Ba3Zn2Ge4 (C2/m)

The starting structure is a calculated one from the Alexandria database (agm005596519).

How was it computed?
The geometry is from r2SCAN (our DFT code, 500 eV cutoff) under symmetry constraints. Single-point runs followed with vdW-DF3-opt2 (Quantum ESPRESSO). Values from PBEsol (our DFT code) and the machine-learned potential PET-OMat-S follow a separate relaxation.

Computing times, on virtual CPUs of a shared AMD EPYC server
Method | k-points | One run
r2SCAN (our DFT code) | 8×8×4 | 2.3 min on 1 CPU
PBEsol (our DFT code) | 8×8×4 | 82 s on 1 CPU
vdW-DF3-opt2 (Quantum ESPRESSO) | 8×8×4 | not given
r2SCAN+rVV10 (our DFT code) | 8×8×4 | 79 s on 1 CPU
HSE06 (our DFT code) | 8×8×4 | 67 s on 8 CPUs
PET-OMat-S | n/a | under 1 s on 1 CPU
One run is the wall time to compute the 9-atom cell from scratch, at fixed geometry with those k-points, plus any analysis of its bands, orbitals and charges, which differs between methods.

vdW-DF3-opt2 is a nonlocal van der Waals functional of the third generation, whose exchange and kernel were fitted together to molecular dimers. The density of states is a broadened average over interpolated bands, and can be 20% or more from the value at the Fermi level itself.

Where are the atoms?
data_Ba3Zn2Ge4
_symmetry_space_group_name_H-M 'C2/m'
_symmetry_Int_Tables_number 12
_cell_length_a 12.509
_cell_length_b 4.384
_cell_length_c 9.034
_cell_angle_alpha 90
_cell_angle_beta 92.93
_cell_angle_gamma 90
loop_
_atom_site_label
_atom_site_fract_x
_atom_site_fract_y
_atom_site_fract_z
Zn1 0.6137 0 0.2873
Ge1 0.0608 0 0.3891
Ge2 0.7129 0 0.0547
Ba1 0 0 0
Ba2 0.3391 0 0.3286

What does the calculation predict?
Property | r2SCAN | PBEsol | PET-OMat-S | vdW-DF3-opt2
Formation energy (eV/atom) | −0.620 | −0.556 | −0.520 | n/a
Volume per atom (Å³) | 27.49 | 26.53 | 28.26 | n/a
Bulk modulus (GPa) | n/a | n/a | 40 | n/a
Density of states at E_F (states/eV per atom) | 0.23 | 0.30 | n/a | 0.30
Highest phonon at Γ (cm⁻¹) | n/a | 238 | 210 | n/a

It has no band gap in r2SCAN. It has none in HSE06 either.

What is known of its stability?
At 0 K, PBEsol finds no imaginary vibration at the zone centre.